Computed properties of W3NbSe3Te5 (Pm)

This crystal was derived from W3MoSe3Te5 (Pm; itself made from WTe2 by substitution) by replacing Mo by Nb.

The geometry is from r2SCAN+D3(BJ) (VASP, 450 eV cutoff) under symmetry constraints. Values from PBE+D3(BJ) (VASP) follow a separate relaxation.

Computing times, on virtual CPUs of a shared server
Method | k-points | One run
r2SCAN+D3(BJ) (VASP) | 5×9×2 | 4.6 min on 2 CPUs
PBE+D3(BJ) (VASP) | 5×9×2 | 3.5 min on 1 CPU
r2SCAN+rVV10 (VASP) | 5×9×2 | 14 min on 2 CPUs
One run is the wall time to compute the 12-atom cell from scratch, at fixed geometry with those k-points, plus any analysis of its bands, orbitals and charges, which differs between methods.

The density of states is a broadened average over interpolated bands, and can be 20% or more from the value at the Fermi level itself.

Monoclinic, Pm (No. 6), with a = 6.271 Å, b = 3.410 Å, c = 13.552 Å, β = 94.4°
Se 1b (0.196, 1/2, 0.9210), 1b (0.276, 1/2, 0.3623), 1b (0.892, 1/2, 0.1469)
Nb 1b (0.031, 1/2, 0.5060)
Te 1a (0.755, 0, 0.3840), 1a (0.682, 0, 0.8578), 1a (0.164, 0, 0.6593), 1a (0.383, 0, 0.1268), 1b (0.654, 1/2, 0.6095)
W 1a (0.973, 0, 0.0183), 1b (0.605, 1/2, 0.0051), 1a (0.388, 0, 0.4936)

Formation energy (eV/atom): r2SCAN+D3(BJ) gives −0.357, PBE+D3(BJ) gives −0.305
Volume per atom (Å³): r2SCAN+D3(BJ) gives 24.08, PBE+D3(BJ) gives 22.99
Density of states within 0.4 eV of E_F (states/eV per atom): r2SCAN+D3(BJ) gives 0.30, PBE+D3(BJ) gives 0.32

It has no band gap in r2SCAN+D3(BJ), and the states at the Fermi level are mainly Te p and W d.